Magnetic moments of NaAg2FeO3 (P42/mnm)

The starting structure is that of Na3CuO3 (P42/mnm), with Cu replaced by Fe, and the Na on one of its sites replaced by Ag.

VASP relaxed the atoms and the lattice in PBE+U, with PBE PAW potentials (O, Na_pv, Fe_pv, Ag), a 520 eV cutoff, Gaussian smearing of 0.05 eV, U = 5.3 eV on Fe d and 2×2×6 k-points along the computed cell's own vectors. r2SCAN was run once at that geometry, with no U, from the same starting spins. The spins are collinear and spin–orbit coupling is left out, so no moment has an orbital part. An atom's moment is the part within a sphere round it, so the atoms' moments needn't add up to the cell's. In a test, such moments on V to Ni lay typically 0.2 to 0.4 μB from measured ordered moments. In a test, a search of spin orders like the one below ended with antiparallel spins for three in four known antiferromagnets, and with parallel ones for seven in eight ferromagnets.

Computing times, on virtual CPUs of a shared Intel Xeon server
Method | k-points | Work | Runs | Total CPU time
PBE+U (VASP) | 2×2×6 | 1 cell of 28 atoms, relaxed | 15 | 24 h
r2SCAN (VASP) | 2×2×6 | 1 cell of 28 atoms, fixed geometry | 1 | 2 h
A total includes any relaxation, mostly from another method's geometry, and further runs for band edges, spin states, other properties or references, whose cells and meshes can differ.

The PBE+U formation energy is against the pure elements, each relaxed by the same method but with no U on Fe. It includes the fitted corrections of Wang et al. (2021) that the Materials Project uses: −0.687 eV for each O and −2.256 eV for each Fe. In a test on known compounds, such values lay typically 0.05 eV per atom from measured enthalpies, and over 0.18 in one case of ten. It doesn't show whether the crystal is stable against other compounds.

The crystal is tetragonal (P42/mnm). Its 28-atom cell in fractional coordinates:
a, b, c = 9.801, 9.801, 4.235 Å; α, β, γ = 90°, 90°, 90°
O 0.0886 0.0886 0.5
O 0.7042 0.0981 0.5
O 0.4019 0.2042 0
O 0.9019 0.2958 0.5
O 0.2042 0.4019 0
O 0.5886 0.4114 0
O 0.4114 0.5886 0
O 0.7958 0.5981 0
O 0.0981 0.7042 0.5
O 0.5981 0.7958 0
O 0.2958 0.9019 0.5
O 0.9114 0.9114 0.5
Na 0.1623 0.1623 0
Na 0.6623 0.3377 0.5
Na 0.3377 0.6623 0.5
Na 0.8377 0.8377 0
Fe 0.8966 0.1034 0.5
Fe 0.3966 0.3966 0
Fe 0.6034 0.6034 0
Fe 0.1034 0.8966 0.5
Ag 0.4015 0.1496 0.5
Ag 0.6496 0.0985 0
Ag 0.1496 0.4015 0.5
Ag 0.9015 0.3504 0
Ag 0.0985 0.6496 0
Ag 0.8504 0.5985 0.5
Ag 0.3504 0.9015 0
Ag 0.5985 0.8504 0.5

Spin moments in μB, in the same order of atoms:
PBE+U: 0.00 −0.01 −0.02 −0.02 −0.01 0.00 0.00 0.01 0.02 0.02 0.01 0.00 0.00 0.00 0.00 0.00 3.08 3.08 −3.08 −3.08 −0.01 0.00 0.00 −0.01 0.01 0.00 0.00 0.01
r2SCAN: 0.00 0.04 0.04 0.04 0.04 0.00 0.00 −0.04 −0.04 −0.04 −0.04 0.00 0.00 0.00 0.00 0.00 2.80 2.80 −2.80 −2.80 0.00 0.01 0.01 0.00 0.00 −0.01 −0.01 0.00

Net spin moment of the 28-atom cell: PBE+U gives 0.00 μB, r2SCAN gives 0.00 μB
Formation energy: PBE+U gives −0.975 eV/atom
Volume: PBE+U gives 14.53 Å³ per atom

In PBE+U the state given has antiparallel spins that cancel, and a gap at the computed k-points. Its spins started with sizes of 5 μB on Fe. The crystal was first relaxed from a start with parallel spins, and two other patterns of signs were then tried at that geometry. The lower lay 9 meV per atom of Fe below the first state, so it was relaxed in its turn and is the one given. The first had parallel spins, with a net moment of 12.00 μB for this cell. So small a difference leaves the true order open. The relaxation kept the symmetry of the atoms and their starting spins. Any distortions of under 0.02 Å were then averaged out.